Crystal record: Ag3AuInSn (P3m1)

Ag3AuInSn was derived from Pd3AuInSn (P3m1; itself made from Pd3AuSn2 by substitution) by replacing Pd by Ag.

The geometry is from r2SCAN (500 eV cutoff) under symmetry constraints. Values from PBEsol follow a separate relaxation.

Computing times, on virtual CPUs of a shared AMD EPYC server
Method | k-points | One run
r2SCAN | 10×10×7 | 2.1 min on 1 CPU
PBEsol | 10×10×7 | 49 s on 1 CPU
r2SCAN+SOC | 10×10×7 | 2.6 min on 2 CPUs
HSE06 | 8×8×6 | 82 s on 8 CPUs
One run is the wall time to compute the 6-atom cell from scratch, at fixed geometry with those k-points, plus any analysis of its bands, orbitals and charges, which differs between methods.

A machine-learned potential finds that this structure, once disturbed, distorts and gains at least 60 meV per atom. The plasma energy is the unscreened one, from the bands' slopes on the Fermi surface, which was sampled on a fine grid of its own, and not on the k-mesh. It is not the plasmon's energy, which is shifted by transitions between bands. Among metals that have been measured, Drude fits to optical data mostly come within 10% of such values for simple and noble metals. They are up to about 40% lower for transition metals and their compounds, and lower still for strongly correlated ones. The mean over directions is a root mean square. Spin-orbit coupling can matter with Au: in tests on metals with 5d elements, it lowered the plasma energy by 5% typically and 17% at most. The product ρλ of resistivity and mean free path follows from the Fermi surface alone, which was sampled on a fine grid of its own, and not on the k-mesh. It assumes one mean free path λ for all electrons, and gives neither ρ nor λ by itself. The smaller it is, the less resistivity a thin film's or wire's surfaces add. As a guide to real films it is rough: among metals that have been measured, fits to resistivity against thickness match it for some, and are larger for most, at times tenfold. The mean over directions is a harmonic one. Spin-orbit coupling can matter with Au: in tests on W and Pt, it raised ρλ by 10 to 25%.

Trigonal, P3m1 (No. 156), with a = 4.790 Å, c = 5.908 Å
Ag 1b (1/3, 2/3, 0.683), 1c (2/3, 1/3, 0.330), 1a (0, 0, 0.990)
In 1b (1/3, 2/3, 0.197)
Sn 1c (2/3, 1/3, 0.818)
Au 1a (0, 0, 0.482)

At 0 K, PBEsol finds it unstable against strain. In r2SCAN it is unstable against its elements.

Method | Formation energy (eV/atom) | Volume per atom (Å³) | Drude plasma energy (mean over directions), in eV | Resistivity times mean free path, ρλ (mean over directions), in 10⁻¹⁶ Ω m²
r2SCAN | 0.051 | 19.57 | 7.02 | 11.3
PBEsol | 0.001 | 18.91 | 6.83 | 10.9

It has no band gap in r2SCAN. It has none in HSE06 either. The machine-learned potential SevenNet-l3i5 has no result, as it relaxes the crystal to another structure.